Relaxed structures: WMoS3Se

One point defect at a time was put into WMoS3Se: S vacancy (site 2 of 6); S vacancy (site 3 of 6). The perfect cell has 36 atoms. Its lattice was held, and the atoms relaxed.

WMoS3Se (P3m1), relaxed in PBE+D3(BJ) (GPAW):
{"group": "P3m1", "cell": {"a": 3.181, "c": 24.513}, "sites": [["Mo", "1a", 0, 0, 0.6312], ["Mo", "1b", "1/3", "2/3", 0.8755], ["S", "1a", 0, 0, 0.4402], ["S", "1a", 0, 0, 0.812], ["S", "1a", 0, 0, 0.9389], ["S", "1b", "1/3", "2/3", 0.0574], ["S", "1b", "1/3", "2/3", 0.1852], ["S", "1b", "1/3", "2/3", 0.6941], ["Se", "1a", 0, 0, 0.3061], ["Se", "1b", "1/3", "2/3", 0.561], ["W", "1a", 0, 0, 0.1214], ["W", "1b", "1/3", "2/3", 0.3768]]}

A neutral S vacancy (site 2 of 6) in WMoS3Se (P3m1), 36-atom cell, relaxed in PBE+D3(BJ) (GPAW):
{"group": "P31m", "cell": {"a": 5.509, "c": 24.513}, "sites": [["Mo", "1a", 0, 0, 0.3691], ["Mo", "2b", "1/3", "2/3", 0.3693], ["Mo", "3c", 0, 0.3333, 0.1248], ["S", "1a", 0, 0, 0.0614], ["S", "1a", 0, 0, 0.1883], ["S", "2b", "1/3", "2/3", 0.0614], ["S", "2b", "1/3", "2/3", 0.1883], ["S", "2b", "1/3", "2/3", 0.5594], ["S", "3c", 0, 0.3333, 0.8149], ["S", "3c", 0, 0.3334, 0.9427], ["S", "3c", 0, 0.3336, 0.3063], ["Se", "1a", 0, 0, 0.6933], ["Se", "2b", "1/3", "2/3", 0.692], ["Se", "3c", 0, 0.3325, 0.4395], ["W", "1a", 0, 0, 0.8788], ["W", "2b", "1/3", "2/3", 0.8787], ["W", "3c", 0, 0.3253, 0.6222]]}

A neutral S vacancy (site 3 of 6) in WMoS3Se (P3m1), 36-atom cell, relaxed in PBE+D3(BJ) (GPAW):
{"group": "P31m", "cell": {"a": 5.509, "c": 24.513}, "sites": [["Mo", "1a", 0, 0, 0.124], ["Mo", "2b", "1/3", "2/3", 0.1239], ["Mo", "3c", 0, 0.6667, 0.3686], ["S", "1a", 0, 0, 0.3057], ["S", "1a", 0, 0, 0.816], ["S", "2b", "1/3", "2/3", 0.3057], ["S", "2b", "1/3", "2/3", 0.8157], ["S", "2b", "1/3", "2/3", 0.9429], ["S", "3c", 0, 0.6666, 0.1875], ["S", "3c", 0, 0.6666, 0.5598], ["S", "3c", 0, 0.6671, 0.0605], ["Se", "1a", 0, 0, 0.4388], ["Se", "2b", "1/3", "2/3", 0.4388], ["Se", "3c", 0, 0.6669, 0.694], ["W", "1a", 0, 0, 0.6232], ["W", "2b", "1/3", "2/3", 0.6233], ["W", "3c", 0, 0.6714, 0.8793]]}
